Relaxed structures: Ge9Si

In Ge9Si, a fraction x of the Ge atoms was replaced by Sn. Every composition used one cell of 10 atoms with 9 of these sites, and the atoms and the lattice relaxed.

Ge9Si (I-4), relaxed in GAM (VASP):
{"group": "I-4", "cell": {"a": 9.173, "c": 5.801}, "sites": [["Ge", "2c", 0, 0.5, 0.25], ["Ge", "8g", 0.0972, 0.1955, 0.7422], ["Ge", "8g", 0.1003, 0.7017, 0.0004], ["Si", "2b", 0, 0, 0.5]]}

Ge9Si (I-4), relaxed in optB86b-vdW (VASP):
{"group": "I-4", "cell": {"a": 9.059, "c": 5.729}, "sites": [["Ge", "2c", 0, 0.5, 0.25], ["Ge", "8g", 0.0981, 0.1967, 0.7441], ["Ge", "8g", 0.1, 0.7014, 0], ["Si", "2b", 0, 0, 0.5]]}

Ge9Si (I-4), relaxed in r2SCAN+SOC (our DFT code):
{"group": "I-4", "cell": {"a": 8.929, "c": 5.647}, "sites": [["Ge", "2c", 0, 0.5, 0.25], ["Ge", "8g", 0.0984, 0.1972, 0.7452], ["Ge", "8g", 0.1001, 0.701, 0], ["Si", "2b", 0, 0, 0.5]]}

Ge9Si (I-4), relaxed in HSE03 (our DFT code):
{"group": "I-4", "cell": {"a": 8.959, "c": 5.666}, "sites": [["Ge", "2c", 0, 0.5, 0.25], ["Ge", "8g", 0.0983, 0.1971, 0.745], ["Ge", "8g", 0.1001, 0.7011, 0.0001], ["Si", "2b", 0, 0, 0.5]]}

Sn2Ge7Si (P1), relaxed in PBEsol (our DFT code):
10
Lattice="-4.5956 4.5995 2.9118 4.5963 -4.6032 2.9187 4.5932 4.6009 -2.9176" pbc="T T T"
Ge 5.542 2.828 -1.329
Ge 6.402 0.876 -0.101
Ge 0.96 2.798 -0.104
Si 4.64 4.551 0.099
Ge 2.738 3.735 1.329
Ge 4.64 -0.043 1.357
Sn -0.903 1.816 1.485
Sn 3.674 1.848 2.915
Ge -1.896 3.722 3.012
Ge 1.768 0.855 4.445

Sn2Ge7Si (P1), relaxed in HSE03 (our DFT code):
10
Lattice="-4.6115 4.6158 2.9217 4.6122 -4.6194 2.9286 4.6095 4.6175 -2.9276" pbc="T T T"
Ge 5.561 2.837 -1.337
Ge 6.423 0.881 -0.098
Ge 0.965 2.806 -0.101
Si 4.654 4.568 0.096
Ge 2.75 3.749 1.337
Ge 4.655 -0.044 1.365
Sn -0.906 1.822 1.489
Sn 3.687 1.854 2.925
Ge -1.901 3.735 3.019
Ge 1.773 0.859 4.456

Sn2Ge7Si (P1), relaxed in HSE06 (our DFT code):
10
Lattice="-4.604 4.6082 2.917 4.6046 -4.6118 2.9237 4.602 4.6098 -2.9227" pbc="T T T"
Ge 5.552 2.832 -1.335
Ge 6.413 0.88 -0.097
Ge 0.963 2.802 -0.1
Si 4.647 4.56 0.095
Ge 2.745 3.743 1.335
Ge 4.648 -0.043 1.363
Sn -0.905 1.82 1.486
Sn 3.681 1.851 2.92
Ge -1.898 3.729 3.014
Ge 1.771 0.858 4.45

Sn5Ge4Si (I-4), relaxed in PBEsol (our DFT code):
{"group": "I-4", "cell": {"a": 9.632, "c": 6.091}, "sites": [["Ge", "8g", 0.1, 0.7009, 0.9999], ["Si", "2b", 0, 0, 0.5], ["Sn", "2c", 0, 0.5, 0.25], ["Sn", "8g", 0.0988, 0.1978, 0.746]]}

Sn5Ge4Si (I-4), relaxed in GAM (VASP):
{"group": "I-4", "cell": {"a": 9.925, "c": 6.276}, "sites": [["Ge", "8g", 0.1002, 0.7018, 0.0002], ["Si", "2b", 0, 0, 0.5], ["Sn", "2c", 0, 0.5, 0.25], ["Sn", "8g", 0.0974, 0.1956, 0.7422]]}

Sn5Ge4Si (I-4), relaxed in optB86b-vdW (VASP):
{"group": "I-4", "cell": {"a": 9.737, "c": 6.159}, "sites": [["Ge", "8g", 0.0999, 0.7011, 0.9999], ["Si", "2b", 0, 0, 0.5], ["Sn", "2c", 0, 0.5, 0.25], ["Sn", "8g", 0.0987, 0.1976, 0.7455]]}

Sn5Ge4Si (I-4), relaxed in r2SCAN+SOC (our DFT code):
{"group": "I-4", "cell": {"a": 9.653, "c": 6.104}, "sites": [["Ge", "8g", 0.1, 0.7008, 0.9999], ["Si", "2b", 0, 0, 0.5], ["Sn", "2c", 0, 0.5, 0.25], ["Sn", "8g", 0.0989, 0.1979, 0.7463]]}

Sn5Ge4Si (I-4), relaxed in HSE03 (our DFT code):
{"group": "I-4", "cell": {"a": 9.668, "c": 6.114}, "sites": [["Ge", "8g", 0.1, 0.7009, 0.9999], ["Si", "2b", 0, 0, 0.5], ["Sn", "2c", 0, 0.5, 0.25], ["Sn", "8g", 0.0988, 0.1977, 0.746]]}

Sn5Ge4Si (I-4), relaxed in HSE06 (our DFT code):
{"group": "I-4", "cell": {"a": 9.65, "c": 6.103}, "sites": [["Ge", "8g", 0.1, 0.7009, 0], ["Si", "2b", 0, 0, 0.5], ["Sn", "2c", 0, 0.5, 0.25], ["Sn", "8g", 0.0988, 0.1978, 0.7461]]}

Sn5Ge4Si (I-4), relaxed in LDA (CP2K):
{"group": "I-4", "cell": {"a": 9.483, "c": 5.997}, "sites": [["Ge", "8g", 0.1, 0.7008, 0], ["Si", "2b", 0, 0, 0.5], ["Sn", "2c", 0, 0.5, 0.25], ["Sn", "8g", 0.0989, 0.198, 0.7465]]}

Sn8GeSi (I-4), relaxed in PBEsol (our DFT code):
{"group": "I-4", "cell": {"a": 10.018, "c": 6.349}, "sites": [["Ge", "2c", 0, 0.5, 0.25], ["Si", "2b", 0, 0, 0.5], ["Sn", "8g", 0.0937, 0.1935, 0.7309], ["Sn", "8g", 0.0954, 0.6969, 0.0149]]}

Sn8GeSi (I-4), relaxed in HSE03 (our DFT code):
{"group": "I-4", "cell": {"a": 10.062, "c": 6.375}, "sites": [["Ge", "2c", 0, 0.5, 0.25], ["Si", "2b", 0, 0, 0.5], ["Sn", "8g", 0.0939, 0.1933, 0.7314], ["Sn", "8g", 0.0956, 0.6967, 0.0144]]}

Sn8GeSi (I-4), relaxed in HSE06 (our DFT code):
{"group": "I-4", "cell": {"a": 10.042, "c": 6.363}, "sites": [["Ge", "2c", 0, 0.5, 0.25], ["Si", "2b", 0, 0, 0.5], ["Sn", "8g", 0.0939, 0.1934, 0.7315], ["Sn", "8g", 0.0956, 0.6967, 0.0144]]}

Sn9Si (I-4), relaxed in PBEsol (our DFT code) (doubtful: two programs disagree under PBEsol):
{"group": "I-4", "cell": {"a": 10.153, "c": 6.429}, "sites": [["Si", "2b", 0, 0, 0.5], ["Sn", "2c", 0, 0.5, 0.25], ["Sn", "8g", 0.0939, 0.19, 0.7311], ["Sn", "8g", 0.1003, 0.7048, 0.0002]]}

Sn9Si (I-4), relaxed in GAM (VASP):
{"group": "I-4", "cell": {"a": 10.501, "c": 6.652}, "sites": [["Si", "2b", 0, 0, 0.5], ["Sn", "2c", 0, 0.5, 0.25], ["Sn", "8g", 0.0924, 0.1875, 0.728], ["Sn", "8g", 0.1009, 0.7053, 0.0007]]}

Sn9Si (I-4), relaxed in optB86b-vdW (VASP):
{"group": "I-4", "cell": {"a": 10.238, "c": 6.486}, "sites": [["Si", "2b", 0, 0, 0.5], ["Sn", "2c", 0, 0.5, 0.25], ["Sn", "8g", 0.0941, 0.1902, 0.7312], ["Sn", "8g", 0.1002, 0.7049, 0.0003]]}

Sn9Si (I-4), relaxed in r2SCAN+SOC (our DFT code):
{"group": "I-4", "cell": {"a": 10.192, "c": 6.452}, "sites": [["Si", "2b", 0, 0, 0.5], ["Sn", "2c", 0, 0.5, 0.25], ["Sn", "8g", 0.0939, 0.1899, 0.7317], ["Sn", "8g", 0.1005, 0.7046, 0.0002]]}

Sn9Si (I-4), relaxed in HSE03 (our DFT code):
{"group": "I-4", "cell": {"a": 10.198, "c": 6.457}, "sites": [["Si", "2b", 0, 0, 0.5], ["Sn", "2c", 0, 0.5, 0.25], ["Sn", "8g", 0.0939, 0.19, 0.7318], ["Sn", "8g", 0.1005, 0.7045, 0.0003]]}

Sn9Si (I-4), relaxed in HSE06 (our DFT code):
{"group": "I-4", "cell": {"a": 10.178, "c": 6.444}, "sites": [["Si", "2b", 0, 0, 0.5], ["Sn", "2c", 0, 0.5, 0.25], ["Sn", "8g", 0.0939, 0.19, 0.7318], ["Sn", "8g", 0.1005, 0.7045, 0.0003]]}
